Relaxed structures: GaB5As6

In GaB5As6, a fraction x of the As atoms was replaced by Sb. Every composition used one cell of 12 atoms with 6 of these sites, and the atoms and the lattice relaxed.

GaB5Sb2As4 (Cm), relaxed in PBE:
{"group": "Cm", "cell": {"a": 13.535, "b": 3.597, "c": 8.617, "beta": 105.86}, "sites": [["As", "2a", 0.0616, 0.5, 0.1041], ["As", "2a", 0.1139, 0.5, 0.7274], ["As", "2a", 0.1991, 0, 0.4316], ["As", "2a", 0.2747, 0, 0.0605], ["B", "2a", 0.0009, 0.5, 0.8587], ["B", "2a", 0.0991, 0, 0.5791], ["B", "2a", 0.1493, 0, 0.1792], ["B", "2a", 0.2572, 0.5, 0.916], ["B", "2a", 0.4344, 0, 0.2075], ["Ga", "2a", 0.3112, 0.5, 0.5079], ["Sb", "2a", 0.3966, 0.5, 0.8084], ["Sb", "2a", 0.452, 0.5, 0.3696]]}

GaB5Sb3As3 (Cm), relaxed in PBE:
{"group": "Cm", "cell": {"a": 13.812, "b": 3.634, "c": 8.738, "beta": 106.14}, "sites": [["As", "2a", 0.0575, 0.5, 0.1063], ["As", "2a", 0.1055, 0.5, 0.7259], ["As", "2a", 0.46, 0.5, 0.3727], ["B", "2a", 0.0879, 0, 0.5792], ["B", "2a", 0.1404, 0, 0.1718], ["B", "2a", 0.2539, 0.5, 0.8962], ["B", "2a", 0.4442, 0, 0.231], ["B", "2a", 0.497, 0, 0.8638], ["Ga", "2a", 0.3311, 0.5, 0.5031], ["Sb", "2a", 0.2019, 0, 0.4368], ["Sb", "2a", 0.2745, 0, 0.0596], ["Sb", "2a", 0.3961, 0.5, 0.8035]]}

GaB5Sb5As (Cm), relaxed in PBE:
{"group": "Cm", "cell": {"a": 14.133, "b": 3.749, "c": 9.017, "beta": 105.93}, "sites": [["As", "2a", 0.0574, 0.5, 0.1045], ["B", "2a", 0.0924, 0, 0.5725], ["B", "2a", 0.1415, 0, 0.1693], ["B", "2a", 0.2613, 0.5, 0.908], ["B", "2a", 0.4416, 0, 0.2176], ["B", "2a", 0.4931, 0, 0.869], ["Ga", "2a", 0.3242, 0.5, 0.5142], ["Sb", "2a", 0.1087, 0.5, 0.7261], ["Sb", "2a", 0.2022, 0, 0.4309], ["Sb", "2a", 0.2763, 0, 0.0597], ["Sb", "2a", 0.3964, 0.5, 0.8095], ["Sb", "2a", 0.455, 0.5, 0.3686]]}

GaB5Sb6 (Cm), relaxed in r2SCAN:
{"group": "Cm", "cell": {"a": 14.223, "b": 3.786, "c": 9.108, "beta": 105.93}, "sites": [["B", "2a", 0.093, 0, 0.5701], ["B", "2a", 0.1508, 0, 0.1756], ["B", "2a", 0.2622, 0.5, 0.9083], ["B", "2a", 0.4359, 0, 0.2264], ["B", "2a", 0.4895, 0, 0.8542], ["Ga", "2a", 0.3215, 0.5, 0.5154], ["Sb", "2a", 0.059, 0.5, 0.1062], ["Sb", "2a", 0.1091, 0.5, 0.7225], ["Sb", "2a", 0.2049, 0, 0.4341], ["Sb", "2a", 0.278, 0, 0.0597], ["Sb", "2a", 0.3941, 0.5, 0.8029], ["Sb", "2a", 0.4521, 0.5, 0.3747]]}

GaB5Sb6 (Cm), relaxed in PBE:
{"group": "Cm", "cell": {"a": 14.297, "b": 3.806, "c": 9.157, "beta": 105.87}, "sites": [["B", "2a", 0.0927, 0, 0.5701], ["B", "2a", 0.1507, 0, 0.1755], ["B", "2a", 0.262, 0.5, 0.9086], ["B", "2a", 0.4361, 0, 0.226], ["B", "2a", 0.4896, 0, 0.8544], ["Ga", "2a", 0.3216, 0.5, 0.5156], ["Sb", "2a", 0.0592, 0.5, 0.1059], ["Sb", "2a", 0.109, 0.5, 0.7224], ["Sb", "2a", 0.2041, 0, 0.4336], ["Sb", "2a", 0.2781, 0, 0.0598], ["Sb", "2a", 0.3944, 0.5, 0.8041], ["Sb", "2a", 0.4525, 0.5, 0.374]]}
